Relaxed structures: WSi2

In WSi2, a fraction x of the Si atoms was replaced by Ge. Every composition used one cell of 9 atoms with 6 of these sites, and the atoms and the lattice relaxed.

WSi2 (P6222), relaxed in optB88-vdW (VASP):
{"group": "P6_222", "cell": {"a": 4.634, "c": 6.658}, "sites": [["Si", "6i", 0.1638, 0.3277, 0], ["W", "3c", 0, 0.5, "2/3"]]}

WSi2 (P6222), relaxed in MS0 (VASP):
{"group": "P6_222", "cell": {"a": 4.575, "c": 6.601}, "sites": [["Si", "6i", 0.1635, 0.327, 0], ["W", "3c", 0, 0.5, "2/3"]]}

W3Si5Ge (C2), relaxed in r2SCAN (VASP):
{"group": "C2", "cell": {"a": 4.622, "b": 7.99, "c": 6.644, "beta": 90.3}, "sites": [["Ge", "2a", 0, 0.8366, 0], ["Si", "2a", 0, 0.1643, 0], ["Si", "4c", 0.2452, 0.0817, 0.6675], ["Si", "4c", 0.2489, 0.9195, 0.338], ["W", "2a", 0, 0.4996, 0], ["W", "4c", 0.2474, 0.2485, 0.3356]]}

W3Si5Ge (C2), relaxed in optB88-vdW (VASP):
{"group": "C2", "cell": {"a": 4.684, "b": 8.09, "c": 6.692, "beta": 90.34}, "sites": [["Ge", "2a", 0, 0.836, 0], ["Si", "2a", 0, 0.1652, 0], ["Si", "4c", 0.2455, 0.0819, 0.668], ["Si", "4c", 0.2497, 0.9197, 0.3388], ["W", "2a", 0, 0.4995, 0], ["W", "4c", 0.247, 0.2481, 0.3363]]}

WSiGe (P3212), relaxed in optB88-vdW (VASP):
{"group": "P3_212", "cell": {"a": 4.761, "c": 6.762}, "sites": [["Ge", "3b", 0.1639, 0.3277, "5/6"], ["Si", "3b", 0.3351, 0.1675, 0.5], ["W", "3b", 0.5017, 0.0034, "5/6"]]}

WSiGe (P3212), relaxed in SCAN (VASP):
{"group": "P3_212", "cell": {"a": 4.653, "c": 6.712}, "sites": [["Ge", "3b", 0.1645, 0.3291, "5/6"], ["Si", "3b", 0.3346, 0.1673, 0.5], ["W", "3b", 0.5015, 0.003, "5/6"]]}

WSiGe (P3212), relaxed in MS0 (VASP):
{"group": "P3_212", "cell": {"a": 4.664, "c": 6.707}, "sites": [["Ge", "3b", 0.1617, 0.3234, "5/6"], ["Si", "3b", 0.3365, 0.1682, 0.5], ["W", "3b", 0.5006, 0.0012, "5/6"]]}

W3SiGe5 (C2), relaxed in PBEsol (GPAW):
{"group": "C2", "cell": {"a": 4.751, "b": 8.248, "c": 6.745, "beta": 90.23}, "sites": [["Ge", "2a", 0, 0.8353, 0], ["Ge", "4c", 0.2472, 0.0844, 0.671], ["Ge", "4c", 0.249, 0.9169, 0.3349], ["Si", "2a", 0, 0.1671, 0], ["W", "2a", 0, 0.4992, 0], ["W", "4c", 0.247, 0.2479, 0.3302]]}

W3SiGe5 (C2), relaxed in optB88-vdW (VASP):
{"group": "C2", "cell": {"a": 4.843, "b": 8.423, "c": 6.811, "beta": 90.31}, "sites": [["Ge", "2a", 0, 0.8357, 0], ["Ge", "4c", 0.2481, 0.0853, 0.6719], ["Ge", "4c", 0.2498, 0.9167, 0.3356], ["Si", "2a", 0, 0.1678, 0], ["W", "2a", 0, 0.4989, 0], ["W", "4c", 0.2458, 0.2469, 0.3287]]}

WGe2 (P6222), relaxed in r2SCAN (VASP):
{"group": "P6_222", "cell": {"a": 4.809, "c": 6.774}, "sites": [["Ge", "6i", 0.1661, 0.3322, 0], ["W", "3c", 0, 0.5, "2/3"]]}

WGe2 (P6222), relaxed in PBEsol (GPAW):
{"group": "P6_222", "cell": {"a": 4.791, "c": 6.769}, "sites": [["Ge", "6i", 0.1662, 0.3324, 0], ["W", "3c", 0, 0.5, "2/3"]]}

WGe2 (P6222), relaxed in optB88-vdW (VASP):
{"group": "P6_222", "cell": {"a": 4.894, "c": 6.841}, "sites": [["Ge", "6i", 0.1668, 0.3337, 0], ["W", "3c", 0, 0.5, "2/3"]]}

WGe2 (P6222), relaxed in SCAN (VASP):
{"group": "P6_222", "cell": {"a": 4.764, "c": 6.776}, "sites": [["Ge", "6i", 0.167, 0.3339, 0], ["W", "3c", 0, 0.5, "2/3"]]}

WGe2 (P6222), relaxed in MS0 (VASP):
{"group": "P6_222", "cell": {"a": 4.781, "c": 6.757}, "sites": [["Ge", "6i", 0.1666, 0.3332, 0], ["W", "3c", 0, 0.5, "2/3"]]}
